Relaxed structures: InCuO

In InCuO, every Cu atom was replaced by Li or Ag. Each began in the structure of InCuO, and the atoms and the lattice relaxed within its symmetry.

InLiO (P4/mmm), relaxed in PBEsol (VASP):
{"group": "P4/mmm", "cell": {"a": 2.983, "c": 4.458}, "sites": [["In", "1a", 0, 0, 0], ["Li", "1d", 0.5, 0.5, 0.5], ["O", "1b", 0, 0, 0.5]]}
